Relaxed structures: GaAlS3

In GaAlS3, every S atom was replaced by Se or Te. Each began in the structure of GaAlS3, and the atoms and the lattice relaxed within its symmetry.

GaAlS3 (R32), relaxed in LDA (GPAW):
{"group": "R32", "cell": {"a": 6.044, "c": 16.333}, "sites": [["Al", "6c", 0, 0, 0.1011], ["Ga", "6c", 0, 0, 0.3984], ["S", "9d", 0, 0.7027, 0], ["S", "9e", 0, 0.3084, 0.5]]}

GaAlS3 (R32), relaxed in r2SCAN+D3(BJ) (GPAW):
{"group": "R32", "cell": {"a": 6.077, "c": 16.453}, "sites": [["Al", "6c", 0, 0, 0.1007], ["Ga", "6c", 0, 0, 0.3988], ["S", "9d", 0, 0.7006, 0], ["S", "9e", 0, 0.3096, 0.5]]}

GaAlSe3 (R32), relaxed in r2SCAN (VASP):
{"group": "R32", "cell": {"a": 6.453, "c": 17.48}, "sites": [["Al", "6c", 0, 0, 0.1008], ["Ga", "6c", 0, 0, 0.3987], ["Se", "9d", 0, 0.7011, 0], ["Se", "9e", 0, 0.3084, 0.5]]}

GaAlSe3 (R32), relaxed in LDA (GPAW):
{"group": "R32", "cell": {"a": 6.389, "c": 17.251}, "sites": [["Al", "6c", 0, 0, 0.1011], ["Ga", "6c", 0, 0, 0.3985], ["Se", "9d", 0, 0.7022, 0], ["Se", "9e", 0, 0.3067, 0.5]]}

GaAlTe3 (R32), relaxed in PBEsol (VASP):
{"group": "R32", "cell": {"a": 7.007, "c": 18.976}, "sites": [["Al", "6c", 0, 0, 0.1001], ["Ga", "6c", 0, 0, 0.3997], ["Te", "9d", 0, 0.7013, 0], ["Te", "9e", 0, 0.3067, 0.5]]}

GaAlTe3 (R32), relaxed in LDA (GPAW):
{"group": "R32", "cell": {"a": 6.933, "c": 18.801}, "sites": [["Al", "6c", 0, 0, 0.1], ["Ga", "6c", 0, 0, 0.3998], ["Te", "9d", 0, 0.7005, 0], ["Te", "9e", 0, 0.3069, 0.5]]}

GaAlTe3 (R32), relaxed in r2SCAN+D3(BJ) (GPAW):
{"group": "R32", "cell": {"a": 6.998, "c": 18.994}, "sites": [["Al", "6c", 0, 0, 0.0997], ["Ga", "6c", 0, 0, 0.4002], ["Te", "9d", 0, 0.6993, 0], ["Te", "9e", 0, 0.308, 0.5]]}

GaAlSe3 (R32), held on the lattice of GaAlS3, relaxed in r2SCAN (VASP):
{"group": "R32", "cell": {"a": 6.091, "c": 16.508}, "sites": [["Al", "6c", 0, 0, 0.0992], ["Ga", "6c", 0, 0, 0.4002], ["Se", "9d", 0, 0.6957, 0], ["Se", "9e", 0, 0.3131, 0.5]]}

GaAlSe3 (R32), held on the lattice of GaAlS3, relaxed in PBEsol (VASP):
{"group": "R32", "cell": {"a": 6.076, "c": 16.433}, "sites": [["Al", "6c", 0, 0, 0.0995], ["Ga", "6c", 0, 0, 0.3998], ["Se", "9d", 0, 0.6963, 0], ["Se", "9e", 0, 0.3117, 0.5]]}

GaAlSe3 (R32), held on the lattice of GaAlS3, relaxed in LDA (GPAW):
{"group": "R32", "cell": {"a": 6.044, "c": 16.332}, "sites": [["Al", "6c", 0, 0, 0.0996], ["Ga", "6c", 0, 0, 0.4], ["Se", "9d", 0, 0.6974, 0], ["Se", "9e", 0, 0.3125, 0.5]]}
